Relaxed structures: AgTePS

The amount of As in AgTePS was varied, by putting it in place of one S atom (next to 2 P) in cells of 32 and 16 atoms. In each cell the atoms and the lattice relaxed.

As substituting for S (next to 2 P) in AgTePS (Cc), 12.5% As, relaxed in PBEsol (VASP):
32
Lattice="-6.5585 2.1278 -0.1712 0.0192 8.563 -0.0038 1.5184 4.2872 -12.6387" pbc="T T T"
Ag 1.321 6.463 -12.251
Ag 1.399 10.726 -12.254
S -0.325 4.721 -11.688
S -0.225 9.002 -11.715
P -1.907 10.14 -10.998
P -1.914 5.958 -10.911
As -3.44 8.501 -10.311
S -3.308 13.011 -10.214
Ag 1.167 8.095 -9.779
Ag 1.091 3.924 -9.722
Te -0.875 10.763 -8.72
Te -0.861 6.535 -8.614
P -2.605 4.035 -8.166
P -2.659 8.283 -8.09
Te -4.433 10.961 -7.409
Te -4.487 6.639 -7.327
Ag 0.574 6.401 -5.984
Ag 0.558 10.645 -6.022
S -0.953 3.862 -5.307
S -0.874 8.185 -5.233
P -2.582 2.681 -4.595
P -2.532 6.987 -4.583
S -3.999 4.172 -3.853
S -3.982 8.447 -3.85
Ag -6.062 6.889 -3.598
Ag -6.009 11.187 -3.526
Te -1.563 2.032 -2.296
Te -1.548 6.311 -2.296
P -3.292 4.504 -1.78
P -3.285 8.785 -1.762
Te -5.159 6.122 -1.031
Te -5.119 10.426 -0.951

As substituting for S (next to 2 P) in AgTePS (Cc), 25% As, relaxed in PBEsol (VASP):
16
Lattice="-0.0604 -4.1941 0.0113 6.5775 2.1816 0.098 -1.6363 -0.0456 12.6991" pbc="T T T"
Ag 6.307 0.232 0.487
S 4.668 -1.556 1.002
P 2.993 -0.416 1.822
As 1.513 -2.135 2.487
Ag 6.093 1.787 3.014
Te 4.156 0.025 4.096
P 2.338 -2.374 4.696
Te 0.576 0.163 5.469
Ag 5.531 -0.002 6.762
S 3.993 -2.433 7.553
P 2.41 0.574 8.217
S 0.921 -2.171 9.006
Ag -1.065 -3.764 9.279
Te 3.418 -0.104 10.53
P 1.659 -1.889 11.125
Te -0.171 -0.215 11.925
